Relaxed structures: SnSiS2Se2

The amount of Cl in SnSiS2Se2 was varied, by putting it in place of one Se atom in cells of 30 and 12 atoms. In each cell the atoms and the lattice relaxed.

Cl substituting for Se in SnSiS2Se2 (C2), 10% Cl, spin-polarized, relaxed in PBEsol:
30
Lattice="0.0241 -9.3712 0.0289 3.7987 4.7 -8.3009 8.3132 -4.7197 4.5047" pbc="T T T"
S 3.993 -5.605 -6.529
Sn 5.783 -2.494 -6.292
S 3.776 -1.023 -5.946
S 7.901 -5.667 -5.591
Si 3.967 -0.034 -4.086
Se 5.975 1.056 -4.13
Se 10.102 -3.603 -3.869
Se 2.091 1.266 -3.902
Se 10.066 -8.351 -3.777
Si 8.186 -4.783 -3.674
Cl 6.496 -3.549 -3.512
S 4.064 -1.149 -2.271
Sn 1.969 -2.385 -2.054
S 8.233 -5.943 -1.913
Sn 6.077 -7.114 -1.849
S 4.057 -5.747 -1.746
Sn 10.264 -2.308 -1.669
S 8.122 -1.131 -1.555
Se 1.817 -8.086 -0.427
Si 4.047 -4.737 0.139
Se 5.945 -3.467 0.052
Se 10.135 -8.323 0.218
Se 2.061 -3.615 0.177
Si 8.156 -9.439 0.319
Se 6.174 -8.319 0.393
S 4.089 -5.829 1.946
S 8.21 -10.465 2.186
Sn 6.125 -11.729 2.358
S 8.147 -5.928 2.569
Si 8.264 -4.727 4.323

Cl substituting for Se in SnSiS2Se2 (C2), 25% Cl, spin-polarized, relaxed in PBEsol:
12
Lattice="0.263 -4.4369 4.4491 0.2469 4.4506 4.4459 -8.3504 -0.0034 -0.539" pbc="T T T"
S -8.211 -0.903 1.21
Sn -6.3 1.816 1.583
Sn -1.936 -2.158 2.17
S -3.982 -0.81 2.448
Se -6.235 -3.197 3.509
Se -1.751 -3.338 4.405
Se -1.934 1.136 4.359
Si -3.858 -0.059 4.451
Cl -5.535 1.196 4.531
S -3.887 -1.311 6.122
S 0.289 -1.192 6.942
Si 0.49 -0.004 8.679
